Relaxed structures: Si4Ge3Sn

In Si4Ge3Sn, one Ge atom in 12 (site 1 of 3) was replaced by P or As. All runs used one cell of 32 atoms, in which the atoms and the lattice relaxed.

Si4Ge3Sn (P3m1), relaxed in r2SCAN (VASP):
{"group": "P3m1", "cell": {"a": 3.986, "c": 13.175}, "sites": [["Ge", "1b", "1/3", "2/3", 0.6481], ["Ge", "1b", "1/3", "2/3", 0.8366], ["Ge", "1c", "2/3", "1/3", 0.1732], ["Si", "1a", 0, 0, 0.4107], ["Si", "1a", 0, 0, 0.5891], ["Si", "1a", 0, 0, 0.8955], ["Si", "1c", "2/3", "1/3", 0.3552], ["Sn", "1a", 0, 0, 0.0917]]}

Si4Ge3Sn (P3m1), relaxed in PBEsol (GPAW):
{"group": "P3m1", "cell": {"a": 3.985, "c": 13.172}, "sites": [["Ge", "1b", "1/3", "2/3", 0.6478], ["Ge", "1b", "1/3", "2/3", 0.8363], ["Ge", "1c", "2/3", "1/3", 0.1736], ["Si", "1a", 0, 0, 0.4108], ["Si", "1a", 0, 0, 0.5892], ["Si", "1a", 0, 0, 0.8952], ["Si", "1c", "2/3", "1/3", 0.3563], ["Sn", "1a", 0, 0, 0.0909]]}

P substituting for Ge (site 1 of 3) in Si4Ge3Sn (P3m1), 1 in 12, relaxed in r2SCAN (VASP):
{"group": "P3m1", "cell": {"a": 7.975, "c": 13.072}, "sites": [["Ge", "1a", 0, 0, 0.1673], ["Ge", "1c", "2/3", "1/3", 0.8262], ["Ge", "3d", 0.0013, 0.5006, 0.1635], ["Ge", "3d", 0.0023, 0.5011, 0.3516], ["Ge", "3d", 0.1662, 0.3324, 0.8271], ["P", "1a", 0, 0, 0.354], ["Si", "1b", "1/3", "2/3", 0.1038], ["Si", "1b", "1/3", "2/3", 0.4113], ["Si", "1b", "1/3", "2/3", 0.5901], ["Si", "1c", "2/3", "1/3", 0.64], ["Si", "3d", 0.1666, 0.3332, 0.6441], ["Si", "3d", 0.3296, 0.1648, 0.4086], ["Si", "3d", 0.3305, 0.1653, 0.5882], ["Si", "3d", 0.3341, 0.1671, 0.1076], ["Sn", "1b", "1/3", "2/3", 0.907], ["Sn", "3d", 0.3328, 0.1664, 0.9094]]}

P substituting for Ge (site 1 of 3) in Si4Ge3Sn (P3m1), 1 in 12, relaxed in PBEsol (GPAW):
{"group": "P3m1", "cell": {"a": 7.972, "c": 13.065}, "sites": [["Ge", "1a", 0, 0, 0.1673], ["Ge", "1c", "2/3", "1/3", 0.8252], ["Ge", "3d", 0.0016, 0.5008, 0.1636], ["Ge", "3d", 0.0024, 0.5012, 0.3521], ["Ge", "3d", 0.166, 0.332, 0.827], ["P", "1a", 0, 0, 0.3541], ["Si", "1b", "1/3", "2/3", 0.1037], ["Si", "1b", "1/3", "2/3", 0.4117], ["Si", "1b", "1/3", "2/3", 0.5905], ["Si", "1c", "2/3", "1/3", 0.6382], ["Si", "3d", 0.1666, 0.3331, 0.6434], ["Si", "3d", 0.3287, 0.1644, 0.4084], ["Si", "3d", 0.3302, 0.1651, 0.5881], ["Si", "3d", 0.3343, 0.1671, 0.1078], ["Sn", "1b", "1/3", "2/3", 0.9074], ["Sn", "3d", 0.3332, 0.1666, 0.9102]]}

As substituting for Ge (site 1 of 3) in Si4Ge3Sn (P3m1), 1 in 12, relaxed in r2SCAN (VASP):
{"group": "P3m1", "cell": {"a": 7.996, "c": 13.117}, "sites": [["As", "1a", 0, 0, 0.3537], ["Ge", "1a", 0, 0, 0.161], ["Ge", "1c", "2/3", "1/3", 0.8269], ["Ge", "3d", 0.0009, 0.5004, 0.1632], ["Ge", "3d", 0.0021, 0.5011, 0.3514], ["Ge", "3d", 0.1665, 0.3329, 0.8271], ["Si", "1b", "1/3", "2/3", 0.1041], ["Si", "1b", "1/3", "2/3", 0.4115], ["Si", "1b", "1/3", "2/3", 0.5901], ["Si", "1c", "2/3", "1/3", 0.6426], ["Si", "3d", 0.1667, 0.3334, 0.6442], ["Si", "3d", 0.3324, 0.1662, 0.5898], ["Si", "3d", 0.3351, 0.1676, 0.1058], ["Si", "3d", 0.3401, 0.17, 0.4111], ["Sn", "1b", "1/3", "2/3", 0.9073], ["Sn", "3d", 0.333, 0.1665, 0.9084]]}

As substituting for Ge (site 1 of 3) in Si4Ge3Sn (P3m1), 1 in 12, relaxed in PBEsol (GPAW):
{"group": "P3m1", "cell": {"a": 7.993, "c": 13.11}, "sites": [["As", "1a", 0, 0, 0.3537], ["Ge", "1a", 0, 0, 0.161], ["Ge", "1c", "2/3", "1/3", 0.8264], ["Ge", "3d", 0.0012, 0.5006, 0.1632], ["Ge", "3d", 0.0027, 0.5013, 0.3516], ["Ge", "3d", 0.1663, 0.3327, 0.827], ["Si", "1b", "1/3", "2/3", 0.1039], ["Si", "1b", "1/3", "2/3", 0.412], ["Si", "1b", "1/3", "2/3", 0.5905], ["Si", "1c", "2/3", "1/3", 0.6413], ["Si", "3d", 0.1667, 0.3334, 0.6435], ["Si", "3d", 0.3321, 0.166, 0.5899], ["Si", "3d", 0.3353, 0.1676, 0.1059], ["Si", "3d", 0.3394, 0.1697, 0.4111], ["Sn", "1b", "1/3", "2/3", 0.9077], ["Sn", "3d", 0.3332, 0.1666, 0.9091]]}
